Relaxed structures: KNaAg2Se2

In KNaAg2Se2, every K atom was replaced by Rb, Cs or Tl. Each began in the structure of KNaAg2Se2, and the atoms and the lattice relaxed within its symmetry.

KNaAg2Se2 (P-3m1), relaxed in PBEsol (VASP):
{"group": "P-3m1", "cell": {"a": 4.469, "c": 8.338}, "sites": [["Ag", "2d", "1/3", "2/3", 0.2918], ["K", "1a", 0, 0, 0], ["Na", "1b", 0, 0, 0.5], ["Se", "2d", "1/3", "2/3", 0.7275]]}

KNaAg2Se2 (P-3m1), relaxed in r2SCAN (VASP):
{"group": "P-3m1", "cell": {"a": 4.53, "c": 8.275}, "sites": [["Ag", "2d", "1/3", "2/3", 0.2953], ["K", "1a", 0, 0, 0], ["Na", "1b", 0, 0, 0.5], ["Se", "2d", "1/3", "2/3", 0.726]]}

KNaAg2Se2 (P-3m1), relaxed in PBEsol+D3(BJ) (GPAW) (doubtful: it relaxed to a cell whose proportions differ from the given one's by over 8%):
{"group": "P-3m1", "cell": {"a": 4.452, "c": 7.661}, "sites": [["Ag", "2d", "1/3", "2/3", 0.3021], ["K", "1a", 0, 0, 0], ["Na", "1b", 0, 0, 0.5], ["Se", "2d", "1/3", "2/3", 0.73]]}

KNaAg2Se2 (P-3m1), relaxed in WC (SIESTA):
{"group": "P-3m1", "cell": {"a": 4.568, "c": 7.902}, "sites": [["Ag", "2d", "1/3", "2/3", 0.3215], ["K", "1a", 0, 0, 0], ["Na", "1b", 0, 0, 0.5], ["Se", "2d", "1/3", "2/3", 0.7258]]}

RbNaAg2Se2 (P-3m1), relaxed in PBEsol (VASP):
{"group": "P-3m1", "cell": {"a": 4.487, "c": 8.583}, "sites": [["Ag", "2d", "1/3", "2/3", 0.3037], ["Na", "1b", 0, 0, 0.5], ["Rb", "1a", 0, 0, 0], ["Se", "2d", "1/3", "2/3", 0.7176]]}

RbNaAg2Se2 (P-3m1), relaxed in r2SCAN (VASP):
{"group": "P-3m1", "cell": {"a": 4.55, "c": 8.551}, "sites": [["Ag", "2d", "1/3", "2/3", 0.3079], ["Na", "1b", 0, 0, 0.5], ["Rb", "1a", 0, 0, 0], ["Se", "2d", "1/3", "2/3", 0.7155]]}

RbNaAg2Se2 (P-3m1), relaxed in PBEsol+D3(BJ) (GPAW):
{"group": "P-3m1", "cell": {"a": 4.467, "c": 7.989}, "sites": [["Ag", "2d", "1/3", "2/3", 0.3154], ["Na", "1b", 0, 0, 0.5], ["Rb", "1a", 0, 0, 0], ["Se", "2d", "1/3", "2/3", 0.7186]]}

RbNaAg2Se2 (P-3m1), relaxed in WC (SIESTA):
{"group": "P-3m1", "cell": {"a": 4.588, "c": 8.154}, "sites": [["Ag", "2d", "1/3", "2/3", 0.3323], ["Na", "1b", 0, 0, 0.5], ["Rb", "1a", 0, 0, 0], ["Se", "2d", "1/3", "2/3", 0.7158]]}

CsNaAg2Se2 (P-3m1), relaxed in PBEsol (VASP):
{"group": "P-3m1", "cell": {"a": 4.509, "c": 8.832}, "sites": [["Ag", "2d", "1/3", "2/3", 0.3171], ["Cs", "1a", 0, 0, 0], ["Na", "1b", 0, 0, 0.5], ["Se", "2d", "1/3", "2/3", 0.7067]]}

CsNaAg2Se2 (P-3m1), relaxed in r2SCAN (VASP):
{"group": "P-3m1", "cell": {"a": 4.574, "c": 8.876}, "sites": [["Ag", "2d", "1/3", "2/3", 0.3216], ["Cs", "1a", 0, 0, 0], ["Na", "1b", 0, 0, 0.5], ["Se", "2d", "1/3", "2/3", 0.7034]]}

CsNaAg2Se2 (P-3m1), relaxed in PBEsol+D3(BJ) (GPAW):
{"group": "P-3m1", "cell": {"a": 4.482, "c": 8.351}, "sites": [["Ag", "2d", "1/3", "2/3", 0.3274], ["Cs", "1a", 0, 0, 0], ["Na", "1b", 0, 0, 0.5], ["Se", "2d", "1/3", "2/3", 0.7069]]}

CsNaAg2Se2 (P-3m1), relaxed in WC (SIESTA):
{"group": "P-3m1", "cell": {"a": 4.611, "c": 8.44}, "sites": [["Ag", "2d", "1/3", "2/3", 0.3426], ["Cs", "1a", 0, 0, 0], ["Na", "1b", 0, 0, 0.5], ["Se", "2d", "1/3", "2/3", 0.7057]]}

TlNaAg2Se2 (P-3m1), relaxed in PBEsol+D3(BJ) (GPAW) (doubtful: it relaxed to a cell whose proportions differ from the given one's by over 8%):
{"group": "P-3m1", "cell": {"a": 4.447, "c": 7.502}, "sites": [["Ag", "2d", "1/3", "2/3", 0.253], ["Na", "1b", 0, 0, 0.5], ["Se", "2d", "1/3", "2/3", 0.715], ["Tl", "1a", 0, 0, 0]]}

TlNaAg2Se2 (P-3m1), relaxed in WC (SIESTA):
{"group": "P-3m1", "cell": {"a": 4.522, "c": 7.993}, "sites": [["Ag", "2d", "1/3", "2/3", 0.2485], ["Na", "1b", 0, 0, 0.5], ["Se", "2d", "1/3", "2/3", 0.7184], ["Tl", "1a", 0, 0, 0]]}

TlNaAg2Se2 (P-3m1), held on the lattice of KNaAg2Se2, relaxed in HSE06 (VASP):
{"group": "P-3m1", "cell": {"a": 4.535, "c": 8.464}, "sites": [["Ag", "2d", "1/3", "2/3", 0.2673], ["Na", "1b", 0, 0, 0.5], ["Se", "2d", "1/3", "2/3", 0.7247], ["Tl", "1a", 0, 0, 0]]}

TlNaAg2Se2 (P-3m1), held on the lattice of KNaAg2Se2, relaxed in PBEsol (VASP):
{"group": "P-3m1", "cell": {"a": 4.469, "c": 8.338}, "sites": [["Ag", "2d", "1/3", "2/3", 0.2497], ["Na", "1b", 0, 0, 0.5], ["Se", "2d", "1/3", "2/3", 0.7257], ["Tl", "1a", 0, 0, 0]]}

TlNaAg2Se2 (P-3m1), held on the lattice of KNaAg2Se2, relaxed in r2SCAN (VASP):
{"group": "P-3m1", "cell": {"a": 4.53, "c": 8.275}, "sites": [["Ag", "2d", "1/3", "2/3", 0.2591], ["Na", "1b", 0, 0, 0.5], ["Se", "2d", "1/3", "2/3", 0.7202], ["Tl", "1a", 0, 0, 0]]}

TlNaAg2Se2 (P-3m1), held on the lattice of KNaAg2Se2, relaxed in PBEsol+D3(BJ) (GPAW) (doubtful: it relaxed to a cell whose proportions differ from the given one's by over 8%):
{"group": "P-3m1", "cell": {"a": 4.452, "c": 7.662}, "sites": [["Ag", "2d", "1/3", "2/3", 0.2525], ["Na", "1b", 0, 0, 0.5], ["Se", "2d", "1/3", "2/3", 0.7169], ["Tl", "1a", 0, 0, 0]]}

TlNaAg2Se2 (P-3m1), held on the lattice of KNaAg2Se2, relaxed in WC (SIESTA):
{"group": "P-3m1", "cell": {"a": 4.568, "c": 7.898}, "sites": [["Ag", "2d", "1/3", "2/3", 0.2532], ["Na", "1b", 0, 0, 0.5], ["Se", "2d", "1/3", "2/3", 0.7189], ["Tl", "1a", 0, 0, 0]]}
